Relaxed structures: InGa7Se8

One point defect at a time was put into InGa7Se8: Ga vacancy (site 4 of 7); In-on-Ga antisite (site 7 of 7); Se vacancy (site 1 of 8). The perfect cell has 48 atoms. Its lattice was held, and the atoms relaxed.

A neutral Ga vacancy (site 4 of 7) in InGa7Se8 (P3m1), 48-atom cell, spin-polarized, relaxed in PBE+D3(BJ) (GPAW):
{"group": "P31m", "cell": {"a": 6.598, "c": 31.987}, "sites": [["Ga", "1a", 0, 0, 0.2153], ["Ga", "1a", 0, 0, 0.2923], ["Ga", "1a", 0, 0, 0.7483], ["Ga", "2b", "1/3", "2/3", 0.2153], ["Ga", "2b", "1/3", "2/3", 0.2923], ["Ga", "2b", "1/3", "2/3", 0.7093], ["Ga", "2b", "1/3", "2/3", 0.7879], ["Ga", "3c", 0, 0.6659, 0.4697], ["Ga", "3c", 0, 0.6659, 0.95], ["Ga", "3c", 0, 0.6661, 0.5467], ["In", "3c", 0, 0.6655, 0.0319], ["Se", "1a", 0, 0, 0.0757], ["Se", "1a", 0, 0, 0.4332], ["Se", "1a", 0, 0, 0.583], ["Se", "1a", 0, 0, 0.9135], ["Se", "2b", "1/3", "2/3", 0.0763], ["Se", "2b", "1/3", "2/3", 0.4328], ["Se", "2b", "1/3", "2/3", 0.5836], ["Se", "2b", "1/3", "2/3", 0.9128], ["Se", "3c", 0, 0.2953, 0.811], ["Se", "3c", 0, 0.2955, 0.6861], ["Se", "3c", 0, 0.3333, 0.3291], ["Se", "3c", 0, 0.3333, 0.1786]]}

A neutral In-on-Ga antisite (site 7 of 7) in InGa7Se8 (P3m1), 48-atom cell, relaxed in PBE+D3(BJ) (GPAW):
{"group": "P31m", "cell": {"a": 6.598, "c": 31.987}, "sites": [["Ga", "1a", 0, 0, 0.296], ["Ga", "1a", 0, 0, 0.709], ["Ga", "1a", 0, 0, 0.7857], ["Ga", "2b", "1/3", "2/3", 0.2149], ["Ga", "2b", "1/3", "2/3", 0.2919], ["Ga", "2b", "1/3", "2/3", 0.709], ["Ga", "2b", "1/3", "2/3", 0.7856], ["Ga", "3c", 0, 0.6668, 0.4628], ["Ga", "3c", 0, 0.6669, 0.5394], ["Ga", "3c", 0, 0.6676, 0.9553], ["In", "1a", 0, 0, 0.2153], ["In", "3c", 0, 0.668, 0.0369], ["Se", "1a", 0, 0, 0.0814], ["Se", "1a", 0, 0, 0.4262], ["Se", "1a", 0, 0, 0.576], ["Se", "1a", 0, 0, 0.9183], ["Se", "2b", "1/3", "2/3", 0.0806], ["Se", "2b", "1/3", "2/3", 0.4263], ["Se", "2b", "1/3", "2/3", 0.5759], ["Se", "2b", "1/3", "2/3", 0.9188], ["Se", "3c", 0, 0.3333, 0.6725], ["Se", "3c", 0, 0.3334, 0.8222], ["Se", "3c", 0, 0.3388, 0.3299], ["Se", "3c", 0, 0.3517, 0.1763]]}

A neutral Se vacancy (site 1 of 8) in InGa7Se8 (P3m1), 48-atom cell, relaxed in PBE+D3(BJ) (GPAW):
{"group": "P31m", "cell": {"a": 6.598, "c": 31.987}, "sites": [["Ga", "1a", 0, 0, 0.2163], ["Ga", "1a", 0, 0, 0.2931], ["Ga", "1a", 0, 0, 0.707], ["Ga", "1a", 0, 0, 0.7836], ["Ga", "2b", "1/3", "2/3", 0.216], ["Ga", "2b", "1/3", "2/3", 0.2927], ["Ga", "2b", "1/3", "2/3", 0.7059], ["Ga", "2b", "1/3", "2/3", 0.7828], ["Ga", "3c", 0, 0.6667, 0.9555], ["Ga", "3c", 0, 0.6827, 0.465], ["Ga", "3c", 0, 0.7155, 0.5427], ["In", "3c", 0, 0.6667, 0.0372], ["Se", "1a", 0, 0, 0.0812], ["Se", "1a", 0, 0, 0.4229], ["Se", "1a", 0, 0, 0.9186], ["Se", "2b", "1/3", "2/3", 0.0812], ["Se", "2b", "1/3", "2/3", 0.4314], ["Se", "2b", "1/3", "2/3", 0.5743], ["Se", "2b", "1/3", "2/3", 0.9187], ["Se", "3c", 0, 0.3312, 0.6697], ["Se", "3c", 0, 0.3329, 0.1794], ["Se", "3c", 0, 0.3344, 0.3295], ["Se", "3c", 0, 0.3344, 0.8198]]}
